Tetragonal BaNi2Ge2O7 from first principles

BaNi2Ge2O7 was derived from BaNi2Sn2O7 (I4/mmm) by replacing Sn by Ge.

We optimised the atoms and lattice with plane-wave r2SCAN in our DFT code, keeping the symmetry. For comparison we relaxed it with the hybrid HSE06 (our DFT code) and PBEsol (our DFT code).

Computing times, on virtual CPUs of a shared AMD EPYC server
Method | k-points | One run
r2SCAN (our DFT code) | 7×7×7 | 95 s on 1 CPU
PBEsol (our DFT code) | 7×7×7 | 59 s on 1 CPU
MS0 (VASP) | 7×7×7 | not given
r2SCAN+rVV10 (our DFT code) | 7×7×7 | 44 s on 1 CPU
HSE06 (our DFT code) | 7×7×7 | 43 s on 12 CPUs
HISS (our DFT code) | 7×7×7 | 52 s on 12 CPUs
PBEsol+DMFT (w2dynamics) | 10×10×10 | not given
One run is the wall time to compute the 12-atom cell from scratch, at fixed geometry with those k-points, plus any analysis of its bands, orbitals and charges, which differs between methods. DMFT's k-points and times are for primitive cells, which can have fewer atoms, and one run covers its bands and all the iterations of its loop.

Bulk BaNi2Ge2O7 was computed with parallel spins. At its relaxed geometry under PBEsol, the lower of two antiparallel starts ends about 165 meV per magnetic atom lower, so the moment, gap and stability given are not the ground state's.

The crystal is tetragonal (I4/mmm). Its primitive cell in extended XYZ format, in Å:
12
Lattice="0 -3.9943 0 -3.9943 0 0 1.9971 -1.9971 -8.0615" pbc="T T T"
O -1.997 -1.997 0
O -1.997 -1.997 -3.704
O 0 -3.994 -4.357
O -1.997 -3.994 -6.103
O 0 -1.997 -1.958
O 0 -1.997 -6.103
O -1.997 -3.994 -1.958
Ni -1.997 -3.994 -4.031
Ni 0 -1.997 -4.031
Ge -1.997 -1.997 -1.862
Ge 0 -3.994 -6.2
Ba 0 0 0

At 0 K, r2SCAN finds no imaginary vibration at the zone centre, though the machine-learned potential SevenNet-0 finds it unstable, with imaginary vibration at the zone centre (down to 119i cm⁻¹).

Property | r2SCAN | HSE06 | PBEsol
Band gap (eV) | 0.31 | 1.84 | 0.00
Formation energy (eV/atom) | −1.750 | −1.762 | −1.514
Spin moment per atom (μB) | 0.33 | 0.33 | 0.31
Volume per atom (Å³) | 10.72 | 10.67 | 10.65

In r2SCAN the valence edge is mainly O p and Ni d; the conduction edge is mainly Ge s and O s. The hybrid HISS in our DFT code disagrees on the band gap, giving 2.99 eV. Dynamical mean-field theory (PBEsol+DMFT in w2dynamics; U = 8.9 eV and J = 0.93 eV on Ni d; a static U of 8 eV on O p) describes the paramagnet at 600 K. Such results depend on U and J, and a gap is typically 0.6 eV off. The paramagnet is an insulator, whose states are 67% Ni d just below the gap and 0% just above. It has a gap of about 1.6 eV and unscreened d moments of up to 1.9 μB.